In2GaSe4 (P3m1)

The starting structure is that of In2GaS4 (P3m1), with S replaced by Se.

We optimised the atoms and lattice with plane-wave PBE+D3(BJ) in VASP, keeping the symmetry.

Computing times, on virtual CPUs of a shared server
Method | k-points | One run
PBE+D3(BJ) (VASP) | 11×11×3 | 2.5 min on 1 CPU
One run is the wall time to compute the 7-atom cell from scratch, at fixed geometry with those k-points, plus any analysis of its bands, orbitals and charges, which differs between methods.

The density of states is a broadened average over interpolated bands, and can be 20% or more from the value at the Fermi level itself. The k-mesh alone can make changes of about 3% in the density of states, so its trend here is hardly resolved.

The crystal is trigonal (P3m1). Its primitive cell in POSCAR format:
In2GaSe4
1.0
4.0775 0 0
-2.0388 3.5313 0
0 0 13.2598
Ga Se In
1 4 2
Direct
0.3333 0.6667 0.3075
0 0 0.8893
0.3333 0.6667 0.1235
0 0 0.379
0.3333 0.6667 0.6007
0.6667 0.3333 0.007
0 0 0.6929

Property | PBE+D3(BJ)
Formation energy (eV/atom) | −0.437
Volume per atom (Å³) | 27.28
Density of states at E_F (states/eV per atom) | 0.45

It has no band gap in PBE+D3(BJ), and the states at the Fermi level are mainly Se p and In s. Local-orbital optB88-vdW in the program SIESTA disagrees on the volume per atom, giving 29.27 Å³.